Crystal record: YNi2Pb (P63/mmc)

YNi2Pb was derived from YNi2Ga (P63/mmc) by replacing Ga by Pb.

Structure relaxed by r2SCAN in the program VASP. Also run on that structure: the hybrid HSE06 (VASP). Relaxed separately: PBEsol (VASP) and the machine-learned potential PET-OMat-S.

Computing times, on virtual CPUs of a shared AMD EPYC server
Method | k-points | One run
r2SCAN (VASP) | 10×10×4 | not given
r2SCAN (GPAW) | 10×10×4 | 3.3 min on 8 CPUs
PBEsol (VASP) | 10×10×4 | not given
SCAN+rVV10 (VASP) | 10×10×4 | not given
LAK (VASP) | 10×10×4 | not given
HSE06 (VASP) | 8×8×4 | not given
PET-OMat-S | n/a | under 1 s on 1 CPU
PBEsol+DMFT (w2dynamics) | 10×10×4 | not given
One run is the wall time to compute the 8-atom cell from scratch, at fixed geometry with those k-points, plus any analysis of its bands, orbitals and charges, which differs between methods. HSE06 (VASP) takes its exact exchange from every second k-point along each axis. DMFT's k-points and times are for primitive cells, which can have fewer atoms, and one run covers its bands and all the iterations of its loop.

The properties listed below are for a state with no moment on Ni. HSE06 tends to make a metal's bands too wide and its moments too large, so a GGA is often nearer to measurement. The density of states is a broadened average over interpolated bands, and can be 20% or more from the value at the Fermi level itself.

Method | Formation energy (eV/atom) | Volume per atom (Å³) | Bulk modulus (GPa) | Density of states at E_F (states/eV per atom)
r2SCAN | −0.334 | 18.15 | n/a | 0.60
HSE06 | n/a | n/a | n/a | 0.42
PBEsol | −0.340 | 17.69 | n/a | 0.64
PET-OMat-S | −0.316 | 18.36 | 99 | n/a

It has no band gap in r2SCAN. It has none in HSE06 either. Dynamical mean-field theory (PBEsol+DMFT in w2dynamics; U = 8.5 eV and J = 0.93 eV on Ni d) describes the paramagnet at 600 K. Such results depend on U and J. The paramagnet is a Fermi liquid. It has a mass enhancement of 1.3 and no large unscreened d moment.

At 0 K, PET-OMat-S finds no imaginary vibration in a supercell of 32 atoms.

The crystal is hexagonal (P63/mmc). Its primitive cell in POSCAR format:
YNi2Pb
1.0
-2.2071 3.8228 0
-2.2071 -3.8228 0
0 0 8.6065
Ni Pb Y
4 2 2
Direct
0.3333 0.6667 0.59
0.6667 0.3333 0.41
0.6667 0.3333 0.09
0.3333 0.6667 0.91
0 0 0
0 0 0.5
0.3333 0.6667 0.25
0.6667 0.3333 0.75